Crystal record: ZrAuAg4 (P6/mmm)

ZrAuAg4 was modelled from ZrAuZn4 (P6/mmm) by replacing Zn by Ag.

How was it computed?
r2SCAN: meta-GGA DFT, gave the structure
PBEsol: plane-wave DFT, relaxed for itself
SevenNet-l3i5: machine-learned potential, relaxed for itself

Computing times, on virtual CPUs of a shared Intel Xeon server
Method | k-points | One run
r2SCAN | 10×10×6 | 2.6 min on 1 CPU
PBEsol | 10×10×6 | 93 s on 1 CPU
r2SCAN+SOC | 10×10×6 | 3.4 min on 2 CPUs
SevenNet-l3i5 | n/a | 1.1 s on 1 CPU
One run is the wall time to compute the 6-atom cell from scratch, at fixed geometry with those k-points, plus any analysis of its bands, orbitals and charges, which differs between methods.

A machine-learned potential finds that this structure, once disturbed, distorts and gains at least 57 meV per atom. The density of states is a broadened average over interpolated bands, and can be 20% or more from the value at the Fermi level itself.

Where are the atoms?
The crystal is hexagonal (P6/mmm). Its primitive cell in POSCAR format:
ZrAuAg4
1.0
0 -4.1327 2.386
0 4.1327 2.386
-5.5328 0 0
Ag Zr Au
4 1 1
Direct
0.3333 0.6667 0.2511
0.6667 0.3333 0.7489
0.6667 0.3333 0.2511
0.3333 0.6667 0.7489
0 0 0
0 0 0.5

What is known of its stability?
At 0 K, r2SCAN finds it unstable, with imaginary vibration at the zone centre (down to 34i cm⁻¹).

What does the calculation predict?
Formation energy (eV/atom): r2SCAN gives −0.022, PBEsol gives −0.050, SevenNet-l3i5 gives −0.053
Volume per atom (Å³): r2SCAN gives 18.19, PBEsol gives 17.60, SevenNet-l3i5 gives 19.09
Bulk modulus (GPa): PBEsol gives 130, SevenNet-l3i5 gives 90
Density of states at E_F (states/eV per atom): r2SCAN gives 0.55, PBEsol gives 0.54
Shear modulus (GPa): PBEsol gives 32, SevenNet-l3i5 gives 23
Debye temperature from elasticity (K): PBEsol gives 219, SevenNet-l3i5 gives 186
Highest phonon at Γ (cm⁻¹): r2SCAN gives 186, PBEsol gives 193, SevenNet-l3i5 gives 158

It has no band gap in r2SCAN.